Relaxed structures: RuPdGe2

In RuPdGe2, every Ru atom was replaced by Co, Mo, Ir or Pt. Each began in the structure of RuPdGe2, and the atoms and the lattice relaxed within its symmetry.

RuPdGe2 (P21), relaxed in PBE (CP2K):
{"group": "P2_1", "cell": {"a": 4.907, "b": 4.972, "c": 5.038, "beta": 91.53}, "sites": [["Ge", "2a", 0.1653, 0.6571, 0.5708], ["Ge", "2a", 0.3514, 0.3351, 0.0909], ["Pd", "2a", 0.1306, 0.8734, 0.1091], ["Ru", "2a", 0.359, 0.1344, 0.6259]]}

CoPdGe2 (P21), relaxed in PBE (CP2K):
{"group": "P2_1", "cell": {"a": 4.88, "b": 4.77, "c": 5.131, "beta": 91.11}, "sites": [["Co", "2a", 0.3604, 0.1335, 0.3921], ["Ge", "2a", 0.0955, 0.8338, 0.652], ["Ge", "2a", 0.4037, 0.6653, 0.1987], ["Pd", "2a", 0.1263, 0.3675, 0.8813]]}

MoPdGe2 (P21), relaxed in PBE (CP2K):
{"group": "P2_1", "cell": {"a": 5.021, "b": 4.938, "c": 5.174, "beta": 92.11}, "sites": [["Ge", "2a", 0.1329, 0.159, 0.5735], ["Ge", "2a", 0.3505, 0.8412, 0.0725], ["Mo", "2a", 0.3844, 0.6305, 0.6039], ["Pd", "2a", 0.1367, 0.3693, 0.1029]]}

IrPdGe2 (P21), relaxed in PBEsol (our DFT code):
{"group": "P2_1", "cell": {"a": 4.891, "b": 4.922, "c": 4.924, "beta": 91.69}, "sites": [["Ge", "2a", 0.0979, 0.6606, 0.3388], ["Ge", "2a", 0.4186, 0.8383, 0.84], ["Ir", "2a", 0.3954, 0.3424, 0.6558], ["Pd", "2a", 0.084, 0.1587, 0.1584]]}

IrPdGe2 (P21), relaxed in PBE (CP2K):
{"group": "P2_1", "cell": {"a": 4.98, "b": 5.008, "c": 5.014, "beta": 92.24}, "sites": [["Ge", "2a", 0.0976, 0.6633, 0.3374], ["Ge", "2a", 0.4236, 0.8355, 0.8383], ["Ir", "2a", 0.3933, 0.3426, 0.6522], ["Pd", "2a", 0.081, 0.1586, 0.1589]]}

PtPdGe2 (P21), relaxed in PBE (CP2K):
{"group": "P2_1", "cell": {"a": 5.126, "b": 5.018, "c": 5.217, "beta": 96.66}, "sites": [["Ge", "2a", 0.0697, 0.1674, 0.3144], ["Ge", "2a", 0.4379, 0.3292, 0.8384], ["Pd", "2a", 0.0538, 0.6641, 0.1946], ["Pt", "2a", 0.4259, 0.8392, 0.6498]]}

CoPdGe2 (P21), held on the lattice of RuPdGe2, relaxed in PBEsol (our DFT code):
{"group": "P2_1", "cell": {"a": 4.837, "b": 4.867, "c": 4.901, "beta": 91.51}, "sites": [["Co", "2a", 0.3774, 0.1267, 0.6325], ["Ge", "2a", 0.184, 0.6571, 0.5796], ["Ge", "2a", 0.3562, 0.3381, 0.0874], ["Pd", "2a", 0.1283, 0.8781, 0.1211]]}

CoPdGe2 (P21), held on the lattice of RuPdGe2, relaxed in PBE (CP2K):
{"group": "P2_1", "cell": {"a": 4.907, "b": 4.972, "c": 5.038, "beta": 91.53}, "sites": [["Co", "2a", 0.3834, 0.1175, 0.6424], ["Ge", "2a", 0.1898, 0.6594, 0.5774], ["Ge", "2a", 0.3544, 0.338, 0.0787], ["Pd", "2a", 0.1247, 0.8851, 0.13]]}
